Relaxed structures: AuCuNi3Sn2

Films of AuCuNi3Sn2 with (010) faces were cut to different thicknesses. Each has the bulk's composition, and bare surfaces. Indices refer to the conventional cell of the ordered crystal (Cm). The in-plane lattice was held at the bulk's, and all atoms relaxed.

AuCuNi3Sn2 (Cm), relaxed in PBEsol:
{"group": "Cm", "cell": {"a": 11.629, "b": 3.923, "c": 5.133, "beta": 112.54}, "sites": [["Au", "2a", 0.1589, 0, 0.7862], ["Cu", "2a", 0.4417, 0, 0.697], ["Ni", "2a", 0.2207, 0, 0.3421], ["Ni", "2a", 0.2979, 0.5, 0.6531], ["Ni", "2a", 0.4979, 0.5, 0.0107], ["Sn", "2a", 0.0638, 0.5, 0.3366], ["Sn", "2a", 0.3192, 0.5, 0.1743]]}

The (010) surface of AuCuNi3Sn2 (Cm), 3.9 Å film, relaxed in r2SCAN:
14
Lattice="10.8937 0.026 0 -0.3122 5.1226 0 0 0 14.9615" pbc="T T F"
Sn 10.213 1.336 6.205
Sn 6.917 4.512 6.223
Ni 7.517 1.932 6.342
Ni 5.245 2.706 6.648
Ni 2.948 3.225 6.927
Cu 0.517 3.56 6.902
Au 3.679 0.75 7.069
Au 8.97 3.325 7.892
Ni 8.551 0.677 8.034
Cu 6.12 1.012 8.059
Ni 10.848 0.157 8.314
Ni 1.914 4.48 8.62
Sn 1.626 1.938 8.739
Sn 4.61 3.884 8.756

The (010) surface of AuCuNi3Sn2 (Cm), 3.9 Å film, relaxed in PBEsol:
14
Lattice="10.7627 -0.0015 0 -0.3214 5.1232 0 0 0 14.9615" pbc="T T F"
Sn 10.098 1.293 6.262
Sn 6.836 4.498 6.256
Ni 7.442 1.909 6.358
Ni 5.178 2.677 6.582
Ni 2.89 3.217 6.871
Cu 0.476 3.594 6.893
Au 3.624 0.738 7.024
Au 8.845 3.298 7.937
Ni 8.432 0.655 8.09
Cu 6.018 1.032 8.069
Ni 10.72 0.115 8.379
Ni 1.9 4.471 8.603
Sn 1.616 1.937 8.706
Sn 4.556 3.856 8.699

The (010) surface of AuCuNi3Sn2 (Cm), 5.9 Å film, relaxed in r2SCAN:
21
Lattice="10.8937 0.026 0 -0.3122 5.1226 0 0 0 16.9229" pbc="T T F"
Sn 10.1 1.452 6.396
Ni 5.318 2.589 6.479
Sn 6.99 4.485 6.509
Ni 2.925 3.163 6.623
Au 3.691 0.67 6.669
Ni 7.569 1.911 6.727
Cu 0.434 3.753 6.76
Ni 10.881 0.193 8.461
Ni 8.504 0.609 8.461
Cu 5.957 1.161 8.461
Sn 1.737 1.916 8.461
Au 9.06 3.256 8.461
Sn 4.553 3.821 8.461
Ni 1.963 4.511 8.461
Ni 7.569 1.911 10.196
Cu 0.434 3.753 10.163
Au 3.691 0.67 10.254
Ni 2.925 3.163 10.3
Ni 5.318 2.589 10.444
Sn 6.99 4.485 10.414
Sn 10.1 1.452 10.527

The (010) surface of AuCuNi3Sn2 (Cm), 5.9 Å film, relaxed in PBEsol:
21
Lattice="10.7627 -0.0015 0 -0.3214 5.1232 0 0 0 16.9229" pbc="T T F"
Sn 9.985 1.413 6.399
Ni 5.243 2.589 6.465
Sn 6.907 4.475 6.509
Ni 2.875 3.154 6.62
Au 3.667 0.656 6.699
Ni 7.469 1.901 6.718
Cu 0.403 3.745 6.763
Ni 10.745 0.152 8.461
Ni 8.386 0.598 8.461
Cu 5.861 1.178 8.461
Sn 1.721 1.895 8.461
Au 8.934 3.229 8.461
Sn 4.502 3.81 8.461
Ni 1.929 4.486 8.461
Au 3.667 0.656 10.224
Ni 7.469 1.901 10.205
Cu 0.403 3.745 10.16
Ni 2.875 3.154 10.303
Sn 6.907 4.475 10.414
Sn 9.985 1.413 10.524
Ni 5.243 2.589 10.458

The (010) surface of AuCuNi3Sn2 (Cm), 7.8 Å film, relaxed in r2SCAN:
28
Lattice="10.8937 0.026 0 -0.3122 5.1226 0 0 0 18.8844" pbc="T T F"
Sn 10.102 1.36 6.342
Sn 7.052 4.473 6.423
Ni 5.328 2.65 6.521
Ni 7.56 1.879 6.634
Ni 2.909 3.209 6.644
Au 3.694 0.737 6.744
Cu 0.428 3.642 6.809
Ni 0.001 0.1 8.42
Ni 8.479 0.62 8.436
Au 9.002 3.241 8.378
Cu 5.994 1.264 8.461
Sn 1.777 1.891 8.491
Sn 4.512 3.919 8.469
Ni 1.942 4.48 8.535
Ni 7.545 1.932 10.35
Sn 10.115 1.37 10.416
Ni 2.876 3.168 10.449
Cu 0.391 3.812 10.424
Sn 7.068 4.465 10.393
Au 3.711 0.667 10.506
Ni 5.292 2.675 10.465
Cu 6.031 1.094 12.075
Au 8.985 3.312 12.141
Ni 8.512 0.661 12.241
Ni 1.957 4.427 12.251
Ni 0.037 0.076 12.364
Sn 1.762 1.899 12.462
Sn 4.499 3.908 12.543

The (010) surface of AuCuNi3Sn2 (Cm), 7.8 Å film, relaxed in PBEsol:
28
Lattice="10.7627 -0.0015 0 -0.3214 5.1232 0 0 0 18.8844" pbc="T T F"
Sn 9.991 1.333 6.347
Sn 6.968 4.459 6.442
Ni 5.253 2.637 6.504
Ni 7.466 1.869 6.644
Ni 2.86 3.197 6.644
Au 3.657 0.721 6.773
Cu 0.403 3.648 6.814
Ni -0.005 0.097 8.422
Ni 8.367 0.602 8.442
Au 8.892 3.21 8.403
Cu 5.891 1.266 8.464
Sn 1.753 1.881 8.498
Sn 4.464 3.902 8.466
Ni 1.91 4.468 8.543
Ni 7.452 1.905 10.342
Sn 10.006 1.339 10.418
Ni 2.825 3.164 10.443
Cu 0.349 3.828 10.421
Sn 6.973 4.442 10.386
Au 3.671 0.649 10.481
Ni 5.216 2.658 10.462
Cu 5.945 1.086 12.07
Au 8.878 3.282 12.111
Ni 8.402 0.635 12.241
Ni 1.924 4.431 12.24
Ni 0.032 0.077 12.381
Sn 1.747 1.898 12.443
Sn 4.449 3.896 12.537

The (010) surface of AuCuNi3Sn2 (Cm), 9.8 Å film, relaxed in r2SCAN:
35
Lattice="10.8937 0.026 0 -0.3122 5.1226 0 0 0 20.8458" pbc="T T F"
Sn 10.103 1.31 6.349
Sn 7.04 4.48 6.43
Ni 5.326 2.647 6.507
Ni 7.568 1.882 6.615
Ni 2.916 3.222 6.633
Au 3.692 0.74 6.721
Cu 0.386 3.661 6.819
Ni 8.463 0.633 8.435
Au 8.987 3.245 8.37
Ni -0.006 0.118 8.47
Cu 6.013 1.251 8.455
Sn 1.757 1.906 8.451
Sn 4.534 3.925 8.46
Ni 1.943 4.487 8.516
Au 3.706 0.672 10.423
Sn 10.053 1.461 10.423
Ni 7.517 1.794 10.423
Ni 5.342 2.624 10.423
Ni 2.888 3.171 10.423
Cu 0.426 3.865 10.423
Sn 7.221 4.351 10.423
Ni 1.943 4.487 12.33
Ni -0.006 0.118 12.376
Ni 8.463 0.633 12.411
Cu 6.013 1.251 12.391
Sn 1.757 1.906 12.395
Sn 4.534 3.925 12.386
Au 8.987 3.245 12.476
Cu 0.386 3.661 14.027
Au 3.692 0.74 14.124
Ni 7.568 1.882 14.231
Ni 2.916 3.222 14.213
Ni 5.326 2.647 14.339
Sn 7.04 4.48 14.416
Sn 10.103 1.31 14.497

The (010) surface of AuCuNi3Sn2 (Cm), 9.8 Å film, relaxed in PBEsol:
35
Lattice="10.7627 -0.0015 0 -0.3214 5.1232 0 0 0 20.8458" pbc="T T F"
Sn 9.989 1.289 6.362
Sn 6.966 4.46 6.44
Ni 5.251 2.642 6.499
Ni 7.472 1.867 6.627
Ni 2.867 3.211 6.645
Au 3.659 0.726 6.758
Cu 0.368 3.658 6.832
Ni 8.348 0.611 8.445
Au 8.872 3.211 8.399
Ni 10.749 0.107 8.471
Cu 5.912 1.264 8.46
Sn 1.739 1.89 8.47
Sn 4.489 3.921 8.464
Ni 1.911 4.472 8.532
Au 3.67 0.656 10.423
Sn 9.943 1.428 10.423
Ni 7.421 1.776 10.423
Ni 5.258 2.613 10.423
Ni 2.835 3.17 10.423
Cu 0.375 3.869 10.423
Sn 7.122 4.332 10.423
Ni 1.911 4.472 12.314
Ni 10.749 0.107 12.374
Ni 8.348 0.611 12.401
Cu 5.912 1.264 12.386
Sn 1.739 1.89 12.376
Au 8.872 3.211 12.447
Sn 4.489 3.921 12.382
Cu 0.368 3.658 14.014
Au 3.659 0.726 14.088
Ni 7.472 1.867 14.219
Ni 2.867 3.211 14.201
Ni 5.251 2.642 14.347
Sn 6.966 4.46 14.405
Sn 9.989 1.289 14.484
